Relaxed structures: Pb3SSe2

Films of Pb3SSe2 with (100) faces were cut to different thicknesses. Each has the bulk's composition, and bare surfaces. Indices refer to the conventional cell of the ordered crystal (Immm). On the cubic axes of the simpler crystal in which S and Se aren't told apart, (100) is of the type {110}. The in-plane lattice was held at the bulk's, and all atoms relaxed.

The (100) surface of Pb3SSe2 (Immm), 4.3 Å film, relaxed in PBEsol (Quantum ESPRESSO):
12
Lattice="12.7957 0 0 0 6.0385 0 0 0 15.1309" pbc="T T F"
Pb 2.085 3.019 6.566
Pb 6.398 3.019 6.588
Pb 10.711 3.019 6.566
Se 2.152 0 6.746
Se 10.644 0 6.746
S 6.398 0 6.862
S 0 3.019 8.269
Se 4.246 3.019 8.385
Se 8.55 3.019 8.385
Pb 0 0 8.542
Pb 4.313 0 8.564
Pb 8.482 0 8.564

The (100) surface of Pb3SSe2 (Immm), 6.4 Å film, relaxed in PBEsol (Quantum ESPRESSO):
18
Lattice="12.7957 0 0 0 6.0385 0 0 0 17.2618" pbc="T T F"
Se 2.154 0 6.555
Se 10.641 0 6.555
Pb 2.032 3.019 6.639
Pb 6.398 3.019 6.627
Pb 10.763 3.019 6.639
S 6.398 0 6.701
Pb 0 0 8.631
Pb 4.324 0 8.631
Pb 8.472 0 8.631
S 0 3.019 8.631
Se 4.257 3.019 8.631
Se 8.539 3.019 8.631
S 6.398 0 10.561
Pb 2.032 3.019 10.623
Pb 6.398 3.019 10.635
Pb 10.763 3.019 10.623
Se 2.154 0 10.707
Se 10.641 0 10.707

The (100) surface of Pb3SSe2 (Immm), 8.5 Å film, relaxed in PBEsol (Quantum ESPRESSO):
24
Lattice="12.7957 0 0 0 6.0385 0 0 0 19.3928" pbc="T T F"
Pb 6.398 3.019 6.505
Se 2.156 0 6.611
Se 10.64 0 6.611
Pb 2.053 3.019 6.56
Pb 10.742 3.019 6.56
S 6.398 0 6.708
Se 4.26 3.019 8.349
Se 8.536 3.019 8.349
S 0 3.019 8.35
Pb 0 0 8.466
Pb 4.327 0 8.473
Pb 8.469 0 8.473
Pb 2.071 3.019 10.92
Pb 6.398 3.019 10.926
Pb 10.725 3.019 10.92
Se 2.138 0 11.044
S 6.398 0 11.042
Se 10.658 0 11.044
S 0 3.019 12.685
Pb 4.345 0 12.833
Pb 8.451 0 12.833
Se 4.242 3.019 12.782
Se 8.553 3.019 12.782
Pb 0 0 12.888
